Relaxed structures: InCuHfSe3

In InCuHfSe3, a fraction x of the Se atoms was replaced by S. Every composition used one cell of 12 atoms with 6 of these sites, and the atoms and the lattice relaxed.

InCuHfSe3 (P21/m), relaxed in PBEsol (VASP):
{"group": "P2_1/m", "cell": {"a": 8.577, "b": 3.769, "c": 9.138, "beta": 110.39}, "sites": [["Cu", "2e", 0.0809, 0.75, 0.1004], ["Hf", "2e", 0.3127, 0.25, 0.336], ["In", "2e", 0.214, 0.75, 0.7529], ["Se", "2e", 0.1099, 0.75, 0.3733], ["Se", "2e", 0.2267, 0.25, 0.0336], ["Se", "2e", 0.4603, 0.25, 0.6528]]}

In2Cu2Hf2Se5S (Pm), relaxed in PBEsol (VASP):
{"group": "Pm", "cell": {"a": 8.567, "b": 3.743, "c": 9.081, "beta": 110.17}, "sites": [["Cu", "1a", 0.9178, 0, 0.9014], ["Cu", "1b", 0.0795, 0.5, 0.1037], ["Hf", "1a", 0.309, 0, 0.3353], ["Hf", "1b", 0.6845, 0.5, 0.664], ["In", "1a", 0.794, 0, 0.2536], ["In", "1b", 0.2088, 0.5, 0.7476], ["S", "1b", 0.1239, 0.5, 0.3661], ["Se", "1a", 0.2252, 0, 0.0317], ["Se", "1a", 0.4567, 0, 0.654], ["Se", "1a", 0.8888, 0, 0.6272], ["Se", "1b", 0.5409, 0.5, 0.3462], ["Se", "1b", 0.7709, 0.5, 0.9691]]}

InCuHfSeS2 (P21/m), relaxed in PBEsol (VASP):
{"group": "P2_1/m", "cell": {"a": 8.566, "b": 3.688, "c": 8.789, "beta": 109.99}, "sites": [["Cu", "2e", 0.0812, 0.75, 0.1013], ["Hf", "2e", 0.3097, 0.25, 0.3332], ["In", "2e", 0.2029, 0.75, 0.7512], ["S", "2e", 0.125, 0.75, 0.3724], ["S", "2e", 0.2108, 0.25, 0.0339], ["Se", "2e", 0.4604, 0.25, 0.6636]]}

In2Cu2Hf2SeS5 (Pm), relaxed in PBEsol (VASP):
{"group": "Pm", "cell": {"a": 8.466, "b": 3.661, "c": 8.783, "beta": 110.26}, "sites": [["Cu", "1a", 0.9233, 0, 0.8956], ["Cu", "1b", 0.085, 0.5, 0.1011], ["Hf", "1a", 0.3152, 0, 0.3363], ["Hf", "1b", 0.6877, 0.5, 0.6624], ["In", "1a", 0.7883, 0, 0.2451], ["In", "1b", 0.2013, 0.5, 0.7504], ["S", "1a", 0.2201, 0, 0.036], ["S", "1a", 0.8759, 0, 0.6227], ["S", "1b", 0.1215, 0.5, 0.3703], ["S", "1b", 0.5322, 0.5, 0.3496], ["S", "1b", 0.791, 0.5, 0.9633], ["Se", "1a", 0.4585, 0, 0.6672]]}

InCuHfS3 (P21/m), relaxed in PBEsol (VASP):
{"group": "P2_1/m", "cell": {"a": 8.336, "b": 3.635, "c": 8.789, "beta": 110.37}, "sites": [["Cu", "2e", 0.0805, 0.75, 0.1038], ["Hf", "2e", 0.3165, 0.25, 0.3393], ["In", "2e", 0.2133, 0.75, 0.7535], ["S", "2e", 0.1194, 0.75, 0.3742], ["S", "2e", 0.219, 0.25, 0.0387], ["S", "2e", 0.4648, 0.25, 0.6527]]}
